SnZn6O7 (Imm2)

This crystal was modelled from MgZn6O7 (Imm2; itself made from ZnO by substitution) by replacing Mg by Sn.

Method
The geometry is from PBE (VASP, 520 eV cutoff) under symmetry constraints. Values from the machine-learned potential MACE-MPA-0 follow a separate relaxation.

Computing times, on virtual CPUs of a shared server
Method | k-points | One run
PBE (VASP) | 9×9×9 | 3.5 min on 12 CPUs
MACE-MPA-0 | n/a | under 1 s on 1 CPU
One run is the wall time to compute the 14-atom cell from scratch, at fixed geometry with those k-points, plus any analysis of its bands, orbitals and charges, which differs between methods.

The density of states is a broadened average over interpolated bands, and can be 20% or more from the value at the Fermi level itself. The orbitals' densities at the program's own Fermi level add up to more than the PBE density of states. Two such values in three are over 10% too low, and some by half.

Properties
Property | PBE | MACE-MPA-0
Formation energy (eV/atom) | −1.332 | −1.458
Volume per atom (Å³) | 13.25 | 13.27
Density of states within 0.4 eV of E_F (states/eV per atom) | 0.04 | n/a

It has no band gap in PBE. Local-orbital LDA in the program SIESTA disagrees on the volume per atom, giving 12.13 Å³.

Stability
At 0 K, MACE-MPA-0 finds it unstable against strain.

Structure
The crystal is orthorhombic (Imm2). Its primitive cell in extended XYZ format, in Å:
14
Lattice="0 -3.3083 0 0 0 4.7082 -11.9111 1.6541 2.3541" pbc="T T T"
O -6.733 -1.654 3.555
O -8.421 0 5.909
O -9.892 -1.654 3.6
O 0 -1.654 3.225
O -2.019 0 1.246
O -3.49 -1.654 3.555
O -5.178 0 1.201
Sn 0 0 0.095
Zn -6.792 0 4.706
Zn -8.338 -1.654 2.348
Zn -10.03 0 4.705
Zn -1.881 -1.654 2.351
Zn -3.573 0 4.702
Zn -5.119 -1.654 2.352